Relaxed structures: Gd2Pd6In

In Gd2Pd6In, a fraction x of the Gd atoms was replaced by Y. Every composition used one cell of 9 atoms with 2 of these sites, and the atoms and the lattice relaxed.

GdYPd6In (P3m1), spin-polarized, relaxed in r2SCAN:
{"group": "P3m1", "cell": {"a": 5.72, "c": 5.993}, "sites": [["Gd", "1c", "2/3", "1/3", 0.8133], ["In", "1a", 0, 0, 0.0001], ["Pd", "3d", 0.1761, 0.3522, 0.678], ["Pd", "3d", 0.3519, 0.176, 0.3216], ["Y", "1b", "1/3", "2/3", 0.1878]]}

GdYPd6In (P3m1), spin-polarized, relaxed in HSE06:
{"group": "P3m1", "cell": {"a": 5.753, "c": 5.965}, "sites": [["Gd", "1c", "2/3", "1/3", 0.8072], ["In", "1a", 0, 0, 0.9997], ["Pd", "3d", 0.1761, 0.3522, 0.6796], ["Pd", "3d", 0.3518, 0.1759, 0.3194], ["Y", "1b", "1/3", "2/3", 0.1961]]}
